Relaxed structures: TiO2

In TiO2, one O atom in 16 was replaced by N, F or Cl. All runs used one cell of 24 atoms, in which the atoms and the lattice relaxed.

F substituting for O in TiO2 (P42/mnm), 1 in 16, spin-polarized, relaxed in PBEsol (VASP):
{"group": "Imm2", "cell": {"a": 6.475, "b": 11.798, "c": 6.579}, "sites": [["F", "2b", 0, 0.5, 0.7996], ["O", "2a", 0, 0, 0.1974], ["O", "2a", 0, 0, 0.8015], ["O", "2b", 0, 0.5, 0.1885], ["O", "4d", 0, 0.2491, 0.1986], ["O", "4d", 0, 0.2499, 0.805], ["O", "8e", 0.1952, 0.376, 0.5001], ["O", "8e", 0.1976, 0.125, 0.4996], ["Ti", "2a", 0, 0, 0.4957], ["Ti", "2b", 0, 0.5, 0.4714], ["Ti", "4d", 0, 0.1204, 0.9985], ["Ti", "4d", 0, 0.2502, 0.51], ["Ti", "4d", 0, 0.3635, 0.0116]]}

Cl substituting for O in TiO2 (P42/mnm), 1 in 16, relaxed in PBEsol (VASP):
{"group": "Imm2", "cell": {"a": 6.449, "b": 11.916, "c": 6.768}, "sites": [["Cl", "2b", 0, 0.5, 0.2147], ["O", "2a", 0, 0, 0.1965], ["O", "2a", 0, 0, 0.8011], ["O", "2b", 0, 0.5, 0.8271], ["O", "4d", 0, 0.2384, 0.7976], ["O", "4d", 0, 0.2521, 0.1897], ["O", "8e", 0.1941, 0.3747, 0.5181], ["O", "8e", 0.195, 0.1264, 0.4871], ["Ti", "2a", 0, 0, 0.5017], ["Ti", "2b", 0, 0.5, 0.5585], ["Ti", "4d", 0, 0.1174, 0.0018], ["Ti", "4d", 0, 0.2505, 0.4782], ["Ti", "4d", 0, 0.354, 0.9726]]}
